Relaxed structures: Pt6GeSi

In Pt6GeSi at 1.5 GPa, every Ge atom was replaced by Co, Cu or Sn. Each began in the structure of Pt6GeSi, and the atoms and the lattice relaxed at 1.5 GPa within its symmetry.

Pt6CoSi (P4/mmm), at 1.5 GPa, spin-polarized, relaxed in PBEsol (VASP):
{"group": "P4/mmm", "cell": {"a": 3.837, "c": 7.699}, "sites": [["Co", "1b", 0, 0, 0.5], ["Pt", "1c", 0.5, 0.5, 0], ["Pt", "1d", 0.5, 0.5, 0.5], ["Pt", "4i", 0, 0.5, 0.2503], ["Si", "1a", 0, 0, 0]]}

Pt6CuSi (P4/mmm), at 1.5 GPa, relaxed in PBEsol (VASP):
{"group": "P4/mmm", "cell": {"a": 3.846, "c": 7.671}, "sites": [["Cu", "1b", 0, 0, 0.5], ["Pt", "1c", 0.5, 0.5, 0], ["Pt", "1d", 0.5, 0.5, 0.5], ["Pt", "4i", 0, 0.5, 0.2472], ["Si", "1a", 0, 0, 0]]}

Pt6SnSi (P4/mmm), at 1.5 GPa, relaxed in PBEsol (VASP):
{"group": "P4/mmm", "cell": {"a": 3.936, "c": 7.831}, "sites": [["Pt", "1c", 0.5, 0.5, 0], ["Pt", "1d", 0.5, 0.5, 0.5], ["Pt", "4i", 0, 0.5, 0.2364], ["Si", "1a", 0, 0, 0], ["Sn", "1b", 0, 0, 0.5]]}
